NbWMo2Se8 (P3m1)

The starting structure is that of WSe2 (P6_3/mmc), with 1/2 of the W replaced by Mo and 1/4 of the W replaced by Nb in one ordered arrangement.

The geometry is from PBE+D3(BJ) (VASP, 450 eV cutoff) under symmetry constraints.

Computing times, on virtual CPUs of a shared server
Method | k-points | One run
PBE+D3(BJ) (VASP) | 12×12×2 | 5.8 min on 6 CPUs
One run is the wall time to compute the 12-atom cell from scratch, at fixed geometry with those k-points, plus any analysis of its bands, orbitals and charges, which differs between methods.

The density of states is a broadened average over interpolated bands, and can be 20% or more from the value at the Fermi level itself.

data_NbWMo2Se8
_symmetry_space_group_name_H-M 'P3m1'
_symmetry_Int_Tables_number 156
_cell_length_a 3.314
_cell_length_b 3.314
_cell_length_c 25.344
_cell_angle_alpha 90
_cell_angle_beta 90
_cell_angle_gamma 120
loop_
_atom_site_label
_atom_site_fract_x
_atom_site_fract_y
_atom_site_fract_z
Se1 0.3333 0.6667 0.4407
Se2 0.6667 0.3333 0.1934
Se3 0.3333 0.6667 0.3096
Se4 0.6667 0.3333 0.0575
Se5 0.3333 0.6667 0.9408
Se6 0.6667 0.3333 0.6902
Se7 0.3333 0.6667 0.8088
Se8 0.6667 0.3333 0.559
Nb1 0.3333 0.6667 0.1255
Mo1 0.6667 0.3333 0.3751
Mo2 0.3333 0.6667 0.6246
W1 0.6667 0.3333 0.8748

Formation energy (eV/atom): PBE+D3(BJ) gives −0.682
Density of states within 0.4 eV of E_F (states/eV per atom): PBE+D3(BJ) gives 0.22